Relaxed structures: Ag3Al5

One point defect at a time was put into Ag3Al5: Al vacancy (site 1 of 4); Al-on-Ag antisite (next to 4 Ag and 8 Al). The perfect cell has 32 atoms. Its lattice was held, and the atoms relaxed.

A neutral Al vacancy (site 1 of 4) in Ag3Al5 (Amm2), 32-atom cell, relaxed in PBEsol (VASP):
31
Lattice="0 -7.9776 0 5.7978 -3.9888 5.6203 -5.7978 -3.9888 5.6203" pbc="T T T"
Ag -1.449 -5.903 1.437
Ag 1.449 -5.952 1.473
Ag -1.439 -2.048 1.466
Ag 1.449 -2.036 1.456
Al 0.025 -7.943 2.768
Al 0.044 -4.046 2.843
Al 2.855 -4.046 2.843
Al -4.348 -9.992 4.25
Al -1.43 -9.993 4.248
Al 4.329 -9.993 4.248
Al -4.348 -5.962 4.246
Al -1.44 -5.963 4.247
Al 4.338 -5.963 4.247
Al 1.449 -10.014 4.261
Al 0.039 -7.918 5.532
Al 2.86 -7.918 5.532
Al -2.907 -7.977 5.577
Ag -2.898 -3.986 5.553
Ag 0.004 -4.015 5.56
Ag 2.894 -4.015 5.56
Ag 1.449 -9.953 7.069
Ag -1.45 -9.892 7.058
Ag -1.46 -6.037 7.086
Ag 1.449 -6.049 7.06
Al -0.002 -11.972 8.384
Al 2.9 -11.972 8.384
Al -2.923 -11.931 8.389
Al 0.004 -7.976 8.417
Al 2.895 -7.976 8.417
Al 0.008 -11.965 11.197
Ag -0.001 -7.974 11.173

A neutral Al-on-Ag antisite (next to 4 Ag and 8 Al) in Ag3Al5 (Amm2), 32-atom cell, relaxed in PBEsol (VASP):
32
Lattice="0 -7.9776 0 5.7978 -3.9888 5.6203 -5.7978 -3.9888 5.6203" pbc="T T T"
Ag 1.449 -5.95 1.428
Ag 1.449 -2.043 1.448
Ag -1.438 -5.964 1.462
Ag -1.484 -2.028 1.462
Al 0.011 -7.994 2.768
Al 0.003 -3.991 2.796
Al -4.348 -9.979 4.219
Al 1.449 -9.999 4.243
Al 1.449 -5.989 4.213
Al -1.453 -9.984 4.253
Al 4.351 -9.984 4.253
Al -4.348 -5.966 4.273
Al -1.43 -5.968 4.252
Al 4.329 -5.968 4.252
Ag -2.894 -3.999 5.545
Al -2.894 -7.979 5.587
Al 0.013 -7.981 5.577
Al 2.886 -7.981 5.577
Ag 0.014 -3.993 5.566
Ag 2.885 -3.993 5.566
Al 1.449 -5.962 7.023
Ag -1.461 -9.953 7.082
Ag 1.449 -9.915 7.083
Ag -1.415 -6.017 7.083
Al -2.91 -11.983 8.389
Al 0 -11.936 8.422
Al 2.899 -11.936 8.422
Al -2.902 -7.98 8.416
Al 0.007 -7.978 8.411
Al 2.892 -7.978 8.411
Al -0.005 -11.968 11.208
Ag -0.005 -7.988 11.165
